Relaxed structures: Cu2HgSiSe4

In Cu2HgSiSe4, one Hg atom in 4 was replaced by Ti or W. All runs used one cell of 32 atoms, in which the atoms and the lattice relaxed.

Ti substituting for Hg in Cu2HgSiSe4 (Pmn21), 1 in 4, spin-polarized, relaxed in r2SCAN:
32
Lattice="0 6.7937 -6.5652 0 -6.7974 -6.5691 -8.0382 -0.0019 -6.5671" pbc="T T T"
Cu -6.058 1.187 -16.45
Se -6.213 -1.056 -15.528
Cu -6.025 -1.206 -13.131
Cu -2 -1.179 -13.128
Si -4.041 2.178 -13.098
Se -4.002 -2.385 -12.528
Se -5.866 -5.697 -12.278
Se -2.172 1.098 -12.276
Se -5.846 1.046 -12.214
Hg -4.014 -2.379 -9.859
Cu -1.98 1.189 -9.883
Hg -4.024 4.417 -9.857
Si 0 -2.188 -9.78
Cu -6.075 1.211 -9.815
Se 0 2.387 -9.23
Se -6.216 -1.065 -8.962
Se -1.825 -1.054 -8.96
Se -1.823 5.731 -8.96
Se -4.033 -4.844 -8.828
Se -4.005 1.951 -8.826
Cu -6.038 -1.178 -6.561
Cu -2.013 -1.204 -6.564
Hg 0 2.347 -6.557
Ti 0 -4.444 -6.458
Si -3.998 2.18 -6.531
Se -4.036 -2.383 -5.96
Se 0 -2.047 -5.553
Se -2.192 1.048 -5.647
Se 0 4.804 -5.512
Si 0 -2.173 -3.237
Cu -1.963 1.213 -3.248
Se 0 2.415 -2.518

Ti substituting for Hg in Cu2HgSiSe4 (Pmn21), 1 in 4, spin-polarized, relaxed in PBEsol:
32
Lattice="0 6.726 -6.5055 0 -6.7378 -6.5177 -7.9895 -0.0059 -6.5116" pbc="T T T"
Cu -6.029 1.173 -16.325
Se -6.157 -1.039 -15.395
Cu -5.993 -1.215 -13.024
Cu -1.982 -1.164 -13.017
Si -4.026 2.157 -12.997
Se -3.97 -2.337 -12.424
Se -5.864 -5.642 -12.186
Se -2.125 1.09 -12.18
Se -5.825 1.005 -12.097
Hg -3.989 -2.368 -9.772
Cu -1.96 1.179 -9.813
Hg -4 4.364 -9.766
Si 0 -2.173 -9.686
Cu -6.053 1.2 -9.727
Se 0 2.328 -9.134
Se -6.159 -1.048 -8.882
Se -1.833 -1.033 -8.883
Se -1.831 5.684 -8.876
Se -4.009 -4.824 -8.791
Se -3.981 1.908 -8.785
Cu -6.007 -1.158 -6.505
Cu -1.997 -1.209 -6.512
Si -3.964 2.163 -6.485
Hg 0 2.319 -6.481
Ti 0 -4.411 -6.389
Se -4.019 -2.331 -5.912
Se -2.165 1.011 -5.585
Se 0 -2.056 -5.538
Se 0 4.763 -5.478
Si 0 -2.159 -3.198
Cu -1.936 1.206 -3.216
Se 0 2.362 -2.445

Ti substituting for Hg in Cu2HgSiSe4 (Pmn21), 1 in 4, spin-polarized, relaxed in r2SCAN+D3(BJ):
32
Lattice="0 6.7452 -6.5289 0 -6.7512 -6.5351 -7.9907 -0.003 -6.532" pbc="T T T"
Cu -6.023 1.179 -16.366
Se -6.173 -1.048 -15.443
Cu -5.99 -1.203 -13.063
Cu -1.988 -1.175 -13.061
Si -4.019 2.161 -13.028
Se -3.978 -2.364 -12.46
Se -5.832 -5.663 -12.213
Se -2.159 1.085 -12.21
Se -5.816 1.033 -12.145
Hg -3.99 -2.364 -9.808
Cu -6.042 1.206 -9.765
Cu -1.968 1.182 -9.834
Hg -4.001 4.385 -9.805
Si 0 -2.175 -9.727
Se 0 2.364 -9.179
Se -6.174 -1.056 -8.912
Se -1.818 -1.045 -8.911
Se -1.817 5.692 -8.909
Se -4.01 -4.817 -8.784
Se -3.981 1.932 -8.78
Cu -6.003 -1.172 -6.529
Cu -2.001 -1.2 -6.531
Si -3.972 2.164 -6.496
Hg 0 2.327 -6.523
Ti 0 -4.416 -6.419
Se -4.013 -2.361 -5.928
Se -2.174 1.036 -5.613
Se 0 -2.03 -5.524
Se 0 4.77 -5.482
Si 0 -2.157 -3.218
Cu -1.949 1.209 -3.233
Se 0 2.393 -2.497

W substituting for Hg in Cu2HgSiSe4 (Pmn21), 1 in 4, spin-polarized, relaxed in r2SCAN:
32
Lattice="0 6.8321 -6.5315 0 -6.8513 -6.5515 -7.9718 -0.0096 -6.5415" pbc="T T T"
Cu -6.054 1.207 -16.454
Se -6.154 -1.035 -15.493
Cu -5.943 -1.248 -13.113
Cu -1.964 -1.249 -13.078
Si -3.966 2.16 -13.059
Se -3.962 -2.444 -12.486
Se -5.993 -5.771 -12.313
Se -1.979 1.07 -12.303
Se -5.751 0.997 -12.139
Cu -1.918 1.217 -9.913
Hg -3.977 -2.402 -9.818
Hg -3.995 4.44 -9.808
Si 0 -2.206 -9.718
Cu -6.057 1.232 -9.748
Se 0 2.442 -9.162
Se -1.818 -1.025 -8.951
Se 0 -4.409 -8.856
Se -6.153 -1.059 -8.925
Se -1.819 5.783 -8.915
Se -4.018 -4.878 -8.829
Se -3.954 1.964 -8.819
Cu -2.029 -1.239 -6.571
Cu -6.008 -1.239 -6.536
Si -4.006 2.169 -6.517
Hg 0 2.268 -6.475
W 0 -4.379 -6.358
Se -4.01 -2.435 -5.945
Se 0 -2.041 -5.578
Se -2.221 1.007 -5.598
Se 0 4.75 -5.471
Si 0 -2.161 -3.211
Cu -1.915 1.241 -3.206

W substituting for Hg in Cu2HgSiSe4 (Pmn21), 1 in 4, spin-polarized, relaxed in PBEsol:
32
Lattice="0 6.7787 -6.4911 0 -6.7826 -6.4951 -7.934 -0.0019 -6.4931" pbc="T T T"
Cu -6.02 1.215 -16.324
Se -6.112 -0.995 -15.369
Cu -5.936 -1.21 -13.008
Cu -1.966 -1.222 -12.986
Si -3.962 2.165 -12.96
Se -3.953 -2.363 -12.388
Se -5.965 -5.72 -12.197
Se -1.969 1.061 -12.195
Se -5.764 1 -12.041
Cu -1.914 1.217 -9.831
Hg -3.95 -2.371 -9.742
Cu -6.031 1.228 -9.674
Hg -3.984 4.409 -9.74
Si 0 -2.181 -9.647
Se 0 2.401 -9.097
Se -6.106 -1.031 -8.856
Se -1.822 -0.993 -8.876
Se -1.828 5.75 -8.854
Se -3.996 -4.83 -8.783
Se 0 -4.398 -8.764
Se -3.938 1.95 -8.781
Cu -5.968 -1.22 -6.493
Cu -1.998 -1.208 -6.515
Si -3.972 2.167 -6.467
Hg 0 2.296 -6.435
W 0 -4.397 -6.303
Se -3.981 -2.361 -5.895
Se 0 -2.072 -5.579
Se -2.17 1.002 -5.548
Se 0 4.757 -5.464
Si 0 -2.143 -3.193
Cu -1.903 1.23 -3.181

W substituting for Hg in Cu2HgSiSe4 (Pmn21), 1 in 4, spin-polarized, relaxed in r2SCAN+D3(BJ):
32
Lattice="0 6.7781 -6.4897 0 -6.8065 -6.5193 -7.9216 -0.0142 -6.5045" pbc="T T T"
Cu -6.016 1.194 -16.373
Se -6.114 -1.033 -15.409
Cu -5.903 -1.259 -13.046
Cu -1.953 -1.252 -13.003
Si -3.942 2.128 -12.985
Se -3.936 -2.439 -12.415
Se -5.954 -5.745 -12.253
Se -1.968 1.048 -12.238
Se -5.716 0.97 -12.067
Cu -1.905 1.208 -9.868
Hg -3.951 -2.389 -9.763
Si 0 -2.204 -9.663
Cu -6.025 1.227 -9.696
Hg -3.971 4.404 -9.748
Se 0 2.417 -9.108
Se -6.108 -1.05 -8.869
Se -1.808 -1.019 -8.904
Se -1.814 5.742 -8.855
Se -3.995 -4.854 -8.787
Se 0 -4.388 -8.8
Se -3.927 1.938 -8.772
Cu -5.969 -1.238 -6.498
Cu -2.019 -1.245 -6.541
Si -3.98 2.142 -6.48
Hg 0 2.233 -6.44
W 0 -4.33 -6.309
Se -3.985 -2.425 -5.91
Se -2.206 0.984 -5.562
Se 0 -1.998 -5.533
Se 0 4.701 -5.439
Si 0 -2.138 -3.186
Cu -1.897 1.241 -3.191
